Trigonal NiGeO3 from first principles

NiGeO3 was modelled from NiSnO3 (R3c) by replacing Sn by Ge.

How was it computed?
The geometry is from r2SCAN (500 eV cutoff) under symmetry constraints. Values from the hybrid HSE06 and PBEsol follow a separate relaxation.

Computing times, on virtual CPUs of a shared Intel Xeon server
Method | k-points | One run
r2SCAN | 7×7×7 | 3.3 min on 1 CPU
PBEsol | 7×7×7 | 87 s on 1 CPU
r2SCAN (second run) | 7×7×7 | 2.7 min on 4 CPUs
HSE06 | 7×7×7 | 2 min on 8 CPUs
r2SCAN50 | 3×3×3 | 4.6 min on 1 CPU
PBEsol+DMFT (w2dynamics) | 10×10×10 | not given
One run is the wall time to compute the 10-atom cell from scratch, at fixed geometry with those k-points, plus any analysis of its bands, orbitals and charges, which differs between methods. Semilocal runs correct the energies, forces and stresses of r2SCAN50 for a coarse k-mesh, and a single run's time leaves them out. DMFT's k-points and times are for primitive cells, which can have fewer atoms, and one run covers its bands and all the iterations of its loop.

Bulk NiGeO3 was computed with parallel spins. At its relaxed geometry under PBEsol, the lower of two antiparallel starts ends about 15 meV per magnetic atom lower, so the moment, gap and stability given are not the ground state's.

Where are the atoms?
The crystal is trigonal (R3c). Its primitive cell in fractional coordinates:
a, b, c = 5.243, 5.243, 5.243 Å; α, β, γ = 56.64°, 56.64°, 56.64°
O 0.0784 0.4278 0.6799
O 0.4278 0.6799 0.0784
O 0.6799 0.0784 0.4278
O 0.1799 0.9278 0.5784
O 0.5784 0.1799 0.9278
O 0.9278 0.5784 0.1799
Ni 0.0033 0.0033 0.0033
Ni 0.5033 0.5033 0.5033
Ge 0.7957 0.7957 0.7957
Ge 0.2957 0.2957 0.2957

What is known of its stability?
At 0 K, r2SCAN finds no imaginary vibration at the zone centre.

What does the calculation predict?
Property | r2SCAN | HSE06 | PBEsol
Band gap (eV) | 1.41 | 3.03 | 0.27
Formation energy (eV/atom) | −1.515 | −1.575 | −1.262
Spin moment per atom (μB) | 0.40 | 0.40 | 0.40
Volume per atom (Å³) | 9.40 | 9.38 | 9.40

In r2SCAN the valence edge is mainly O p and Ni d; the conduction edge is mainly Ge s and O s. r2SCAN50 typically makes a semiconductor's gap 2.2 eV too wide. The hybrid r2SCAN50 in a DFT program disagrees on the band gap, giving 7.70 eV. Dynamical mean-field theory (PBEsol+DMFT in w2dynamics; U = 8.9 eV and J = 0.93 eV on Ni d; a static U of 8 eV on O p) describes the paramagnet at 600 K. Such results depend on U and J, and a gap is typically 0.6 eV off. The paramagnet is an insulator, whose gap is set by a wide band with few states. It has a gap of about 2.7 eV and unscreened d moments of up to 1.9 μB.